Relaxed structures: MgZnBi

One point defect at a time was put into a sheet of MgZnBi: Zn vacancy; Mg-on-Zn antisite; Mg-on-Bi antisite. The perfect cell has 24 atoms. Its lattice was held, and the atoms relaxed.

A sheet of MgZnBi, relaxed in r2SCAN:
24
Lattice="9.4826 -0.1609 0 -4.602 8.2926 0 0 0 17.756" pbc="T T F"
Bi 8.213 0.601 6.549
Bi 3.472 0.682 6.549
Bi 5.912 4.747 6.549
Bi 1.171 4.828 6.549
Zn 5.866 2.01 7.66
Zn 1.124 2.09 7.66
Zn -1.177 6.237 7.66
Zn 3.565 6.156 7.66
Mg 3.518 3.419 8.1
Mg -1.223 3.499 8.1
Mg -3.524 7.646 8.1
Mg 1.217 7.565 8.1
Mg 8.213 0.601 9.656
Mg 3.472 0.682 9.656
Mg 5.912 4.747 9.656
Mg 1.171 4.828 9.656
Zn 5.866 2.01 10.096
Zn 1.124 2.09 10.096
Zn -1.177 6.237 10.096
Zn 3.565 6.156 10.096
Bi 3.518 3.419 11.207
Bi -1.223 3.499 11.207
Bi -3.524 7.646 11.207
Bi 1.217 7.565 11.207

A sheet of MgZnBi, relaxed in PBEsol:
24
Lattice="9.4616 -0.1605 0 -4.5918 8.2743 0 0 0 17.756" pbc="T T F"
Bi 8.195 0.6 6.57
Bi 3.464 0.68 6.57
Bi 5.899 4.737 6.57
Bi 1.168 4.817 6.57
Zn 5.853 2.006 7.654
Zn 1.122 2.086 7.654
Zn 3.557 6.143 7.654
Zn -1.174 6.223 7.654
Mg 3.51 3.411 8.099
Mg -1.22 3.492 8.099
Mg 1.215 7.549 8.099
Mg -3.516 7.629 8.099
Mg 8.195 0.6 9.657
Mg 3.464 0.68 9.657
Mg 5.899 4.737 9.657
Mg 1.168 4.817 9.657
Zn 5.853 2.006 10.102
Zn 1.122 2.086 10.102
Zn 3.557 6.143 10.102
Zn -1.174 6.223 10.102
Bi 3.51 3.411 11.186
Bi -1.22 3.492 11.186
Bi 1.215 7.549 11.186
Bi -3.516 7.629 11.186

A neutral Zn vacancy in a sheet of MgZnBi, 24-atom cell, relaxed in r2SCAN:
23
Lattice="9.4826 -0.1609 0 -4.602 8.2926 0 0 0 17.756" pbc="T T F"
Bi 5.912 4.747 6.505
Bi 8.242 0.617 6.571
Bi 3.444 0.698 6.571
Bi 1.17 4.795 6.571
Zn 5.865 1.963 7.528
Zn 3.525 6.18 7.528
Zn -1.136 6.259 7.528
Zn 1.124 2.09 7.887
Mg 3.608 3.469 8.107
Mg -1.311 3.552 8.107
Mg -3.526 7.543 8.107
Mg 1.217 7.565 8.206
Mg 8.521 0.772 9.757
Mg 3.169 0.863 9.757
Mg 1.165 4.475 9.757
Mg 5.912 4.747 9.833
Zn 5.864 1.939 10
Zn 3.504 6.193 10
Zn -1.115 6.271 10
Bi -1.281 3.534 11.154
Bi 3.577 3.452 11.154
Bi -3.525 7.579 11.154
Bi 1.217 7.565 11.177

A neutral Zn vacancy in a sheet of MgZnBi, 24-atom cell, relaxed in PBEsol:
23
Lattice="9.4616 -0.1605 0 -4.5918 8.2743 0 0 0 17.756" pbc="T T F"
Bi 5.899 4.737 6.533
Bi 8.227 0.617 6.594
Bi 3.433 0.699 6.594
Bi 1.168 4.781 6.594
Zn 5.852 1.964 7.531
Zn -1.138 6.243 7.531
Zn 3.521 6.164 7.531
Zn 1.122 2.086 7.927
Mg -1.299 3.539 8.106
Mg 3.59 3.456 8.106
Mg -3.518 7.537 8.106
Mg 1.215 7.549 8.184
Mg 3.19 0.845 9.749
Mg 8.474 0.755 9.749
Mg 1.163 4.498 9.749
Mg 5.899 4.737 9.794
Zn 5.852 1.947 10.009
Zn 3.507 6.173 10.009
Zn -1.123 6.251 10.009
Bi 3.57 3.444 11.136
Bi -1.279 3.527 11.136
Bi 1.215 7.549 11.144
Bi -3.517 7.561 11.136

A neutral Mg-on-Zn antisite in a sheet of MgZnBi, 24-atom cell, relaxed in r2SCAN:
24
Lattice="9.4826 -0.1609 0 -4.602 8.2926 0 0 0 17.756" pbc="T T F"
Bi 8.245 0.619 6.541
Bi 3.441 0.7 6.541
Bi 5.912 4.747 6.467
Bi 1.17 4.792 6.541
Zn 5.865 1.998 7.563
Zn -1.167 6.242 7.563
Zn 3.555 6.162 7.563
Mg 3.534 3.428 8.045
Mg -1.239 3.509 8.045
Mg -3.524 7.627 8.045
Mg 1.217 7.565 8.009
Zn 1.124 2.09 8.176
Mg 5.912 4.747 9.548
Mg 8.253 0.623 9.601
Mg 3.433 0.705 9.601
Mg 1.17 4.782 9.601
Zn 5.865 1.974 9.999
Zn 3.533 6.175 9.999
Zn -1.145 6.254 9.999
Mg 1.124 2.09 10.902
Bi 1.217 7.565 11.124
Bi 3.654 3.494 11.198
Bi -1.356 3.579 11.198
Bi -3.527 7.49 11.198

A neutral Mg-on-Zn antisite in a sheet of MgZnBi, 24-atom cell, relaxed in PBEsol:
24
Lattice="9.4616 -0.1605 0 -4.5918 8.2743 0 0 0 17.756" pbc="T T F"
Bi 5.899 4.737 6.474
Bi 8.236 0.623 6.571
Bi 3.424 0.704 6.571
Bi 1.167 4.77 6.571
Zn 5.852 1.996 7.536
Zn 3.548 6.148 7.536
Zn -1.165 6.228 7.536
Mg 3.529 3.422 8.045
Mg -1.239 3.503 8.045
Mg 1.215 7.549 8.009
Mg -3.517 7.607 8.045
Zn 1.122 2.086 8.219
Mg 5.899 4.737 9.524
Mg 8.245 0.628 9.621
Mg 3.415 0.71 9.621
Mg 1.167 4.76 9.621
Zn 5.852 1.966 9.98
Zn -1.14 6.242 9.98
Zn 3.523 6.163 9.98
Mg 1.122 2.086 10.964
Bi 1.215 7.549 11.093
Bi 3.663 3.496 11.177
Bi -1.37 3.582 11.177
Bi -3.519 7.454 11.177

A neutral Mg-on-Bi antisite in a sheet of MgZnBi, 24-atom cell, relaxed in r2SCAN:
24
Lattice="9.4826 -0.1609 0 -4.602 8.2926 0 0 0 17.756" pbc="T T F"
Bi 8.213 0.611 6.492
Bi 5.92 4.742 6.492
Bi 1.162 4.823 6.492
Bi 3.472 0.682 6.603
Zn 3.565 6.156 7.395
Zn 5.857 2.005 7.794
Zn 1.133 2.086 7.794
Zn -1.177 6.246 7.794
Mg -1.223 3.499 8.022
Mg 3.519 3.48 8.06
Mg 1.269 7.534 8.06
Mg -3.577 7.616 8.06
Mg 8.215 0.691 9.629
Mg 5.989 4.701 9.629
Mg 1.092 4.784 9.629
Mg 3.472 0.682 9.663
Zn 3.565 6.156 9.878
Zn 1.025 2.15 10.315
Zn 5.967 2.066 10.315
Zn -1.179 6.121 10.315
Bi 3.519 3.446 11.138
Bi -3.548 7.633 11.138
Bi 1.24 7.551 11.138
Mg -1.223 3.499 11.225

A neutral Mg-on-Bi antisite in a sheet of MgZnBi, 24-atom cell, relaxed in PBEsol:
24
Lattice="9.4616 -0.1605 0 -4.5918 8.2743 0 0 0 17.756" pbc="T T F"
Bi 8.195 0.617 6.51
Bi 5.914 4.728 6.51
Bi 1.153 4.809 6.51
Bi 3.464 0.68 6.643
Zn 3.557 6.143 7.332
Zn 5.846 2.002 7.802
Zn 1.128 2.082 7.802
Zn -1.174 6.23 7.802
Mg -1.22 3.492 8.014
Mg 3.512 3.483 8.061
Mg 1.276 7.512 8.061
Mg -3.579 7.594 8.061
Mg 8.197 0.699 9.628
Mg 5.984 4.686 9.628
Mg 1.081 4.769 9.628
Mg 3.464 0.68 9.681
Zn 3.557 6.143 9.827
Zn 1.038 2.136 10.325
Zn 5.938 2.053 10.325
Zn -1.176 6.125 10.325
Bi 3.511 3.453 11.12
Bi 1.25 7.527 11.12
Bi -3.553 7.609 11.12
Mg -1.22 3.492 11.238
